Computed properties of RbIF2 (R-3m)

RbIF2 was modelled from CsIF2 (R-3m; itself made from CsICl2 by substitution) by replacing Cs by Rb.

We optimised the atoms and lattice with plane-wave PBEsol in GPAW, keeping the symmetry. We then ran the hybrid PBE0 (VASP) on the result. For comparison we relaxed it with the machine-learned potential SevenNet-0.

Computing times, on virtual CPUs of a shared server
Method | k-points | One run
PBEsol (GPAW) | 6×6×6 | 35 s on 2 CPUs
r2SCAN (GPAW) | 6×6×6 | 80 s on 2 CPUs
PBE0 (VASP) | 3×3×3 | not given
SevenNet-0 | n/a | under 1 s on 1 CPU
One run is the wall time to compute the 4-atom cell from scratch, at fixed geometry with those k-points, plus any analysis of its bands, orbitals and charges, which differs between methods.

A machine-learned potential finds that this structure, once disturbed, distorts and gains at least 56 meV per atom. The PBE0 k-mesh misses a band edge, which was reached by a step of 0.32 eV along the PBEsol bands. Spin-orbit coupling is left out of the properties listed below, though the crystal holds I. The formation energy's elemental references include the I2 molecule.

The crystal is trigonal (R-3m). Its primitive cell in JSON:
{"lattice_angstrom": [[2.9375, 1.696, 3.2632], [-2.9375, 1.696, 3.2632], [0.0, -3.3919, 3.2632]], "species": ["F", "F", "I", "Rb"], "fractional": [[0.715, 0.715, 0.715], [0.285, 0.285, 0.285], [0.5, 0.5, 0.5], [0.0, 0.0, 0.0]]}

Property | Method and value
Band gap (eV) | PBEsol gives 2.50, PBE0 gives 4.74
Formation energy (eV/atom) | PBEsol gives −1.877, SevenNet-0 gives −1.799
Volume per atom (Å³) | PBEsol gives 24.38, SevenNet-0 gives 25.61
Harmonic-mean electron mass (m_e) | PBEsol gives 1.408
Harmonic-mean hole mass (m_e) | PBEsol gives 2.00

In PBEsol the gap is indirect; the valence edge is mainly I p and F p; the conduction edge is mainly I p and F p.

At 0 K, PBEsol finds it unstable, with imaginary vibration at the zone centre (down to 32i cm⁻¹).